Computed properties of Sc2ZnSi (P4/mmm)

Sc2ZnSi was built from Sc2ZnPb (P4/mmm; itself made from TiAl by substitution) by replacing Pb by Si.

Method
We optimised the atoms and lattice with plane-wave PBEsol in VASP, keeping the symmetry. We then ran r2SCAN (GPAW) on the result. For comparison we relaxed it with the machine-learned potential SevenNet-l3i5 and PBE (GPAW).

Computing times, on virtual CPUs of a shared server
Method | k-points | One run
PBEsol (VASP) | 10×10×5 | not given
PBE (GPAW) | 10×10×5 | 63 s on 2 CPUs
r2SCAN (GPAW) | 10×10×5 | 2 min on 2 CPUs
SevenNet-l3i5 | n/a | under 1 s on 1 CPU
One run is the wall time to compute the 4-atom cell from scratch, at fixed geometry with those k-points, plus any analysis of its bands, orbitals and charges, which differs between methods.

A machine-learned potential finds that this structure, once disturbed, distorts and gains at least 46 meV per atom. The density of states is a broadened average over interpolated bands, and can be 20% or more from the value at the Fermi level itself. The Fermi velocity is from interpolated bands, which at times puts it 10 to 20% too low.

Structure
The crystal is tetragonal (P4/mmm). Its primitive cell in extended XYZ format, in Å:
4
Lattice="3.3357 0 0 0 0 -3.3357 0 6.3134 0" pbc="T T T"
Sc 0 4.714 0
Sc 0 1.6 0
Zn 1.668 0 -1.668
Si 1.668 3.157 -1.668

Properties
Property | PBEsol | SevenNet-l3i5 | r2SCAN | PBE
Formation energy (eV/atom) | −0.505 | −0.566 | n/a | −0.468
Volume per atom (Å³) | 17.56 | 17.82 | n/a | 18.23
Density of states at E_F (states/eV per atom) | 0.68 | n/a | 0.61 | 0.74
Highest phonon at Γ (cm⁻¹) | 278 | 255 | n/a | n/a
Mean Fermi velocity (10⁵ m/s) | 2.9 | n/a | 3.2 | 2.9

It has no band gap in PBEsol, and the states at the Fermi level are mainly Sc d.

Stability
At 0 K, PBEsol finds no imaginary vibration at the zone centre, though SevenNet-l3i5 finds it unstable against strain.